Relaxed structures: SrGaSiH

Films of SrGaSiH with (11-20) faces were cut to different thicknesses. Each has the bulk's composition, and bare surfaces. The in-plane lattice was held at the bulk's, and all atoms relaxed.

The (11-20) surface of SrGaSiH (P3m1), 4.2 Å film, relaxed in PBE (GPAW):
8
Lattice="5.0021 0 0 0 7.2894 0 0 0 15.0958" pbc="T T F"
H 1.127 3.16 5.335
Sr 4.773 1.272 6.416
Si 2.436 6.293 6.494
Ga 2.074 3.855 6.568
Ga 2.074 0.21 8.528
Si 2.436 2.648 8.602
Sr 4.773 4.916 8.68
H 1.127 6.804 9.76

The (11-20) surface of SrGaSiH (P3m1), 6.3 Å film, relaxed in r2SCAN (VASP) (doubtful):
12
Lattice="4.9907 0 0 0 7.2145 0 0 0 17.1917" pbc="T T F"
H 1.507 2.955 5.48
Si 2.322 6.23 6.341
Sr 4.868 1.098 6.436
Ga 2.119 3.914 6.648
H 0.237 0.163 8.596
Si 2.48 2.496 8.596
Sr 4.62 5.038 8.596
Ga 2.192 7.196 8.596
Ga 2.119 3.914 10.544
Sr 4.868 1.098 10.756
Si 2.322 6.23 10.851
H 1.507 2.955 11.712

The (11-20) surface of SrGaSiH (P3m1), 6.3 Å film, relaxed in PBE (GPAW):
12
Lattice="5.0021 0 0 0 7.2894 0 0 0 17.1917" pbc="T T F"
H 1.411 2.978 5.468
Si 2.362 6.32 6.29
Sr 4.911 1.1 6.447
Ga 2.122 3.97 6.631
H 0.2 0.147 8.596
Si 2.543 2.513 8.596
Sr 4.632 5.091 8.596
Ga 2.245 7.249 8.596
Ga 2.122 3.97 10.561
Sr 4.911 1.1 10.744
Si 2.362 6.32 10.902
H 1.411 2.978 11.724

The (11-20) surface of SrGaSiH (P3m1), 8.4 Å film, relaxed in r2SCAN (VASP) (doubtful):
16
Lattice="4.9907 0 0 0 7.2145 0 0 0 19.2875" pbc="T T F"
H 1.668 2.951 5.318
Sr 4.913 1.066 6.417
Si 2.397 6.203 6.399
Ga 2.137 3.878 6.565
Si 2.467 2.491 8.496
Ga 2.148 0.015 8.61
H 0.32 0.092 8.634
Sr 4.723 4.948 8.637
Sr 4.723 1.341 10.651
Ga 2.148 3.622 10.677
H 0.32 3.699 10.653
Si 2.467 6.098 10.792
Ga 2.137 0.271 12.722
Si 2.397 2.596 12.888
Sr 4.913 4.673 12.871
H 1.668 6.558 13.969

The (11-20) surface of SrGaSiH (P3m1), 8.4 Å film, relaxed in PBE (GPAW):
16
Lattice="5.0021 0 0 0 7.2894 0 0 0 19.2875" pbc="T T F"
H 1.523 2.97 5.279
Si 2.438 6.292 6.343
Sr 4.961 1.07 6.426
Ga 2.128 3.931 6.516
Si 2.519 2.511 8.465
Ga 2.209 0 8.604
H 0.295 0.089 8.639
Sr 4.749 5.005 8.636
H 0.295 3.734 10.648
Sr 4.749 1.36 10.651
Ga 2.209 3.645 10.684
Si 2.519 6.155 10.823
Ga 2.128 0.286 12.772
Si 2.438 2.647 12.944
Sr 4.961 4.715 12.861
H 1.523 6.615 14.009
